Relaxed structures: Cu3InSn3Bi

Hydrostatic pressure was applied to Cu3InSn3Bi. The atoms and the lattice relaxed at each pressure.

Cu3InSn3Bi (Pmm2), relaxed in r2SCAN (VASP):
{"group": "Pmm2", "cell": {"a": 4.41, "b": 8.25, "c": 5.022}, "sites": [["Bi", "1a", 0, 0, 0.5374], ["Cu", "1b", 0, 0.5, 0.7724], ["Cu", "2h", 0.5, 0.3479, 0.9435], ["In", "1d", 0.5, 0.5, 0.4626], ["Sn", "1c", 0.5, 0, 0.9365], ["Sn", "2g", 0, 0.2901, 0.2021]]}

Cu3InSn3Bi (Pmm2), at 1.5 GPa, relaxed in r2SCAN (VASP):
{"group": "Pmm2", "cell": {"a": 4.398, "b": 8.187, "c": 4.943}, "sites": [["Bi", "1a", 0, 0, 0.5439], ["Cu", "1b", 0, 0.5, 0.7651], ["Cu", "2h", 0.5, 0.3465, 0.9399], ["In", "1d", 0.5, 0.5, 0.4575], ["Sn", "1c", 0.5, 0, 0.9489], ["Sn", "2g", 0, 0.2896, 0.2024]]}

Cu3InSn3Bi (Pmm2), at 1.5 GPa, relaxed in PBEsol (VASP):
{"group": "Pmm2", "cell": {"a": 4.423, "b": 8.17, "c": 4.746}, "sites": [["Bi", "1a", 0, 0, 0.5718], ["Cu", "1b", 0, 0.5, 0.7447], ["Cu", "2h", 0.5, 0.3454, 0.9229], ["In", "1d", 0.5, 0.5, 0.4353], ["Sn", "1c", 0.5, 0, 0.0147], ["Sn", "2g", 0, 0.286, 0.1938]]}

Cu3InSn3Bi (Pmm2), at 3 GPa, relaxed in r2SCAN (VASP):
{"group": "Pmm2", "cell": {"a": 4.388, "b": 8.148, "c": 4.861}, "sites": [["Bi", "1a", 0, 0, 0.5502], ["Cu", "1b", 0, 0.5, 0.7589], ["Cu", "2h", 0.5, 0.3456, 0.9358], ["In", "1d", 0.5, 0.5, 0.4516], ["Sn", "1c", 0.5, 0, 0.9636], ["Sn", "2g", 0, 0.2887, 0.202]]}

Cu3InSn3Bi (Pmm2), at 3 GPa, relaxed in PBEsol (VASP):
{"group": "Pmm2", "cell": {"a": 4.402, "b": 8.095, "c": 4.706}, "sites": [["Bi", "1a", 0, 0, 0.5789], ["Cu", "1b", 0, 0.5, 0.741], ["Cu", "2h", 0.5, 0.3434, 0.9175], ["In", "1d", 0.5, 0.5, 0.4304], ["Sn", "1c", 0.5, 0, 0.0275], ["Sn", "2g", 0, 0.2855, 0.1936]]}

Cu3InSn3Bi (Pmm2), at 4.5 GPa, relaxed in r2SCAN (VASP):
{"group": "Pmm2", "cell": {"a": 4.382, "b": 8.12, "c": 4.777}, "sites": [["Bi", "1a", 0, 0, 0.5581], ["Cu", "1b", 0, 0.5, 0.7528], ["Cu", "2h", 0.5, 0.3444, 0.9303], ["In", "1d", 0.5, 0.5, 0.4445], ["Sn", "1c", 0.5, 0, 0.9823], ["Sn", "2g", 0, 0.2878, 0.2008]]}
